Relaxed structures: SnSi2Ge3

Biaxial strain was applied to SnSi2Ge3 in the (001) plane. Positive strain is tensile. Indices refer to the conventional cell of the ordered crystal (Cc). On the cubic axes of the simpler crystal in which Si and Sn aren't told apart, (001) is of the type {111}. The atoms and the rest of the lattice relaxed, so that the only stress is the imposed one.

SnSi2Ge3 (Cc), relaxed in PBE (VASP):
{"group": "Cc", "cell": {"a": 7.08, "b": 12.288, "c": 7.071, "beta": 109.22}, "sites": [["Ge", "4a", 0.2767, 0.4032, 0.6071], ["Ge", "4a", 0.2827, 0.2373, 0.132], ["Ge", "4a", 0.3148, 0.0814, 0.6351], ["Si", "4a", 0.4162, 0.2447, 0.4997], ["Si", "4a", 0.4175, 0.0829, 0.0005], ["Sn", "4a", 0.417, 0.4144, 0.0005]]}

SnSi2Ge3 (Cc), -1.5% biaxial strain in the (001) plane, relaxed in r2SCAN (VASP):
{"group": "Cc", "cell": {"a": 6.902, "b": 11.976, "c": 7.022, "beta": 108.87}, "sites": [["Ge", "4a", 0.2773, 0.4034, 0.6083], ["Ge", "4a", 0.2835, 0.2373, 0.1337], ["Ge", "4a", 0.3148, 0.0814, 0.6364], ["Si", "4a", 0.4165, 0.2447, 0.4989], ["Si", "4a", 0.4165, 0.0829, 0.9993], ["Sn", "4a", 0.4164, 0.4142, 0.9984]]}

SnSi2Ge3 (Cc), -1.5% biaxial strain in the (001) plane, relaxed in PBE (VASP):
{"group": "Cc", "cell": {"a": 6.974, "b": 12.104, "c": 7.096, "beta": 108.85}, "sites": [["Ge", "4a", 0.2771, 0.4032, 0.608], ["Ge", "4a", 0.2831, 0.2371, 0.1336], ["Ge", "4a", 0.3153, 0.0814, 0.6367], ["Si", "4a", 0.4163, 0.2445, 0.4988], ["Si", "4a", 0.4166, 0.0828, 0.9995], ["Sn", "4a", 0.4165, 0.4141, 0.9984]]}

SnSi2Ge3 (Cc), -0.75% biaxial strain in the (001) plane, relaxed in r2SCAN (VASP):
{"group": "Cc", "cell": {"a": 6.954, "b": 12.067, "c": 7.009, "beta": 109.06}, "sites": [["Ge", "4a", 0.2772, 0.4035, 0.6079], ["Ge", "4a", 0.2833, 0.2375, 0.1328], ["Ge", "4a", 0.3145, 0.0813, 0.6356], ["Si", "4a", 0.4164, 0.2447, 0.4994], ["Si", "4a", 0.417, 0.0829, 0.9999], ["Sn", "4a", 0.4167, 0.4144, 0.9995]]}

SnSi2Ge3 (Cc), -0.75% biaxial strain in the (001) plane, relaxed in PBE (VASP):
{"group": "Cc", "cell": {"a": 7.027, "b": 12.196, "c": 7.083, "beta": 109.04}, "sites": [["Ge", "4a", 0.2769, 0.4032, 0.6076], ["Ge", "4a", 0.2829, 0.2372, 0.1328], ["Ge", "4a", 0.3151, 0.0814, 0.6359], ["Si", "4a", 0.4162, 0.2447, 0.4992], ["Si", "4a", 0.4171, 0.0829, 0], ["Sn", "4a", 0.4168, 0.4143, 0.9995]]}

SnSi2Ge3 (Cc), +0.75% biaxial strain in the (001) plane, relaxed in r2SCAN (VASP):
{"group": "Cc", "cell": {"a": 7.059, "b": 12.25, "c": 6.985, "beta": 109.42}, "sites": [["Ge", "4a", 0.277, 0.4035, 0.607], ["Ge", "4a", 0.2827, 0.2376, 0.1311], ["Ge", "4a", 0.314, 0.0814, 0.6341], ["Si", "4a", 0.4162, 0.245, 0.5002], ["Si", "4a", 0.4179, 0.083, 0.001], ["Sn", "4a", 0.4172, 0.4145, 0.0016]]}

SnSi2Ge3 (Cc), +0.75% biaxial strain in the (001) plane, relaxed in PBE (VASP):
{"group": "Cc", "cell": {"a": 7.133, "b": 12.38, "c": 7.06, "beta": 109.4}, "sites": [["Ge", "4a", 0.2766, 0.4032, 0.6067], ["Ge", "4a", 0.2826, 0.2374, 0.1314], ["Ge", "4a", 0.3146, 0.0813, 0.6344], ["Si", "4a", 0.4162, 0.2448, 0.5002], ["Si", "4a", 0.4179, 0.083, 0.0009], ["Sn", "4a", 0.4173, 0.4146, 0.0015]]}

SnSi2Ge3 (Cc), +1.5% biaxial strain in the (001) plane, relaxed in r2SCAN (VASP):
{"group": "Cc", "cell": {"a": 7.112, "b": 12.341, "c": 6.975, "beta": 109.6}, "sites": [["Ge", "4a", 0.2768, 0.4036, 0.6066], ["Ge", "4a", 0.2825, 0.2377, 0.1304], ["Ge", "4a", 0.3138, 0.0813, 0.6335], ["Si", "4a", 0.4161, 0.245, 0.5006], ["Si", "4a", 0.4183, 0.083, 0.0015], ["Sn", "4a", 0.4175, 0.4146, 0.0025]]}

SnSi2Ge3 (Cc), +1.5% biaxial strain in the (001) plane, relaxed in PBE (VASP):
{"group": "Cc", "cell": {"a": 7.187, "b": 12.472, "c": 7.049, "beta": 109.58}, "sites": [["Ge", "4a", 0.2764, 0.4032, 0.6062], ["Ge", "4a", 0.2824, 0.2376, 0.1307], ["Ge", "4a", 0.3143, 0.0813, 0.6337], ["Si", "4a", 0.4162, 0.2449, 0.5007], ["Si", "4a", 0.4183, 0.0831, 0.0014], ["Sn", "4a", 0.4175, 0.4147, 0.0024]]}

SnSi2Ge3 (Cc), +1.5% biaxial strain in the (001) plane, other dimensions held, relaxed in r2SCAN (VASP):
{"group": "Cc", "cell": {"a": 7.112, "b": 12.341, "c": 7.009, "beta": 109.5}, "sites": [["Ge", "4a", 0.2769, 0.4036, 0.6069], ["Ge", "4a", 0.2827, 0.2377, 0.1309], ["Ge", "4a", 0.3138, 0.0814, 0.6338], ["Si", "4a", 0.4161, 0.245, 0.5005], ["Si", "4a", 0.4182, 0.083, 0.0012], ["Sn", "4a", 0.4173, 0.4146, 0.0018]]}

SnSi2Ge3 (Cc), +1.5% biaxial strain in the (001) plane, other dimensions held, relaxed in PBE (VASP):
{"group": "Cc", "cell": {"a": 7.187, "b": 12.472, "c": 7.082, "beta": 109.49}, "sites": [["Ge", "4a", 0.2765, 0.4032, 0.6066], ["Ge", "4a", 0.2826, 0.2376, 0.1311], ["Ge", "4a", 0.3144, 0.0813, 0.634], ["Si", "4a", 0.4161, 0.2449, 0.5005], ["Si", "4a", 0.4182, 0.083, 0.0012], ["Sn", "4a", 0.4173, 0.4147, 0.0018]]}
